Relaxed structures: BaSrNiAsO6

A uniaxial stress strained BaSrNiAsO6 along [001]. Positive strain is tensile. The atoms and the rest of the lattice relaxed, so that the only stress is the imposed one.

BaSrNiAsO6 (F-43m), +1% uniaxial strain along [001], relaxed in PBEsol (VASP):
{"group": "I-4m2", "cell": {"a": 5.455, "c": 7.813}, "sites": [["As", "2a", 0, 0, 0], ["Ba", "2d", 0, 0.5, 0.75], ["Ni", "2b", 0, 0, 0.5], ["O", "4e", 0, 0, 0.2433], ["O", "8g", 0.245, 0.245, 0], ["Sr", "2c", 0, 0.5, 0.25]]}

BaSrNiAsO6 (F-43m), +2% uniaxial strain along [001], relaxed in PBEsol (VASP):
{"group": "I-4m2", "cell": {"a": 5.44, "c": 7.891}, "sites": [["As", "2a", 0, 0, 0], ["Ba", "2d", 0, 0.5, 0.75], ["Ni", "2b", 0, 0, 0.5], ["O", "4e", 0, 0, 0.2416], ["O", "8g", 0.2456, 0.2456, 0], ["Sr", "2c", 0, 0.5, 0.25]]}

BaSrNiAsO6 (F-43m), +3% uniaxial strain along [001], relaxed in PBEsol (VASP):
{"group": "I-4m2", "cell": {"a": 5.426, "c": 7.968}, "sites": [["As", "2a", 0, 0, 0], ["Ba", "2d", 0, 0.5, 0.75], ["Ni", "2b", 0, 0, 0.5], ["O", "4e", 0, 0, 0.2393], ["O", "8g", 0.2463, 0.2463, 0], ["Sr", "2c", 0, 0.5, 0.25]]}

BaSrNiAsO6 (F-43m), +3% uniaxial strain along [001], other dimensions held, relaxed in PBEsol (VASP):
{"group": "I-4m2", "cell": {"a": 5.47, "c": 7.968}, "sites": [["As", "2a", 0, 0, 0], ["Ba", "2d", 0, 0.5, 0.75], ["Ni", "2b", 0, 0, 0.5], ["O", "4e", 0, 0, 0.2395], ["O", "8g", 0.2459, 0.2459, 0], ["Sr", "2c", 0, 0.5, 0.25]]}
